Triclinic Cu4Zn2Sn2Se7S from first principles

Cu4Zn2Sn2Se7S was modelled from Cu2ZnSnS4 (Pmn21) by replacing 87.5% of the S by Se in an ordered pattern.

Our DFT code relaxed the cell in r2SCAN, with our DFT code's soft PAW datasets, plane waves to 500 eV, Gaussian smearing of 0.02 eV. That geometry also served for the hybrid HSE06 (VASP). A copy was also relaxed with PBEsol (our DFT code).

Computing times, on virtual CPUs of a shared AMD EPYC server
Method | k-points | One run
r2SCAN (our DFT code) | 3×4×4 | 1.8 min on 2 CPUs
PBEsol (our DFT code) | 3×4×4 | 2 min on 1 CPU
HSE06 (VASP) | 2×2×2 | not given
r2SCAN0 (our DFT code) | 2×3×3 | 1.9 min on 4 CPUs
One run is the wall time to compute the 16-atom cell from scratch, at fixed geometry with those k-points, plus any analysis of its bands, orbitals and charges, which differs between methods. Semilocal runs correct the energies, forces and stresses of r2SCAN0 (our DFT code) for a coarse k-mesh, and a single run's time leaves them out.

The formation energy's elemental references include the S8 molecule.

The crystal is triclinic (P1). Its primitive cell in extended XYZ format, in Å:
16
Lattice="7.9542 0.0004 -0.0022 0.0003 6.9176 0.0022 -0.0018 0.0021 6.5938" pbc="T T T"
Se 0.039 4.737 0.88
Se 3.945 2.154 4.168
Se 0.024 2.242 4.041
Se 3.95 4.642 0.754
Se 1.934 5.882 4.202
Se 6.036 5.842 4.214
Se 5.901 1.055 0.905
S 2.029 1.101 0.868
Cu 2.005 5.896 0.038
Cu 1.987 1.158 3.13
Cu 5.968 5.712 0.023
Cu 5.965 1.173 3.305
Zn 0.015 4.587 3.343
Zn 3.913 2.285 0.048
Sn 0.033 2.312 0.03
Sn 3.976 4.576 3.333

Band gap (eV): r2SCAN gives 0.03, HSE06 gives 0.76, PBEsol gives 0.00
Formation energy (eV/atom): r2SCAN gives −0.476, PBEsol gives −0.369
Volume per atom (Å³): r2SCAN gives 22.68, PBEsol gives 22.21
Bulk modulus (GPa): PBEsol gives 67
Shear modulus (GPa): PBEsol gives 26
Debye temperature from elasticity (K): PBEsol gives 254

The r2SCAN gap is so narrow that the bands may be crossed or inverted. r2SCAN0 typically makes a semiconductor's gap 0.7 eV too wide. The hybrid r2SCAN0 in our DFT code disagrees on the band gap, giving 1.77 eV.

At 0 K, r2SCAN finds no imaginary vibration at the zone centre.